Ti3NbIr4Co4 (Imm2)

This crystal was modelled from NbRuCo (P63/mmc) by replacing Ru by Ir, then replacing 75% of the Nb by Ti in an ordered pattern.

We optimised the atoms and lattice with plane-wave r2SCAN in our DFT code, keeping the symmetry. We then ran the hybrid HSE06 (our DFT code) on the result. For comparison we relaxed it with PBEsol (our DFT code).

Computing times, on virtual CPUs of a shared AMD EPYC server
Method | k-points | One run
r2SCAN (our DFT code) | 9×9×9 | 3.5 min on 2 CPUs
r2SCAN (VASP) | 9×9×9 | not given
PBEsol (our DFT code) | 9×9×9 | 2.1 min on 2 CPUs
r2SCAN (our DFT code, second run) | 9×9×9 | 1.8 min on 2 CPUs
HSE06 (our DFT code) | 9×9×9 | 2.9 min on 16 CPUs
One run is the wall time to compute the 12-atom cell from scratch, at fixed geometry with those k-points, plus any analysis of its bands, orbitals and charges, which differs between methods.

The properties listed below are for a state with no moment on Co. HSE06 tends to make a metal's bands too wide and its moments too large, so a GGA is often nearer to measurement. The density of states is a broadened average over interpolated bands, and can be 20% or more from the value at the Fermi level itself. The k-mesh alone can make changes of about 3% in the density of states, so its trend here is hardly resolved.

The crystal is orthorhombic (Imm2). Its primitive cell in fractional coordinates:
a, b, c = 4.155, 6.736, 6.736 Å; α, β, γ = 76.16°, 107.96°, 72.04°
Co 0.6702 0.7048 0.0452
Co 0.6625 0.2125 0.5375
Co 0.3336 0.2921 0.9592
Co 0.3336 0.7908 0.4579
Ti 0.6668 0.4575 0.7912
Ti 0.6668 0.9588 0.2925
Ti 0.3326 0.5424 0.2076
Nb 0.3337 0.0413 0.7087
Ir 0.0011 0.9998 0.002
Ir 0.999 0.5014 0.4993
Ir 0.999 0.2507 0.2486
Ir 0.0011 0.748 0.7502

Property | r2SCAN | HSE06 | PBEsol
Formation energy (eV/atom) | −0.513 | n/a | −0.567
Volume per atom (Å³) | 13.21 | n/a | 13.03
Density of states within 0.4 eV of E_F (states/eV per atom) | 0.66 | 0.42 | 0.73

It has no band gap in r2SCAN, and the states at the Fermi level are mainly Co d and Ir d. It has none in HSE06 either.

At 0 K, PBEsol finds no imaginary vibration at the zone centre, though the machine-learned potential SevenNet-0 finds a vibration that is very soft or unstable. Its r2SCAN energy of mixing from NbIrCo and TiIrCo in the P63/mmc structure is −5 meV/atom.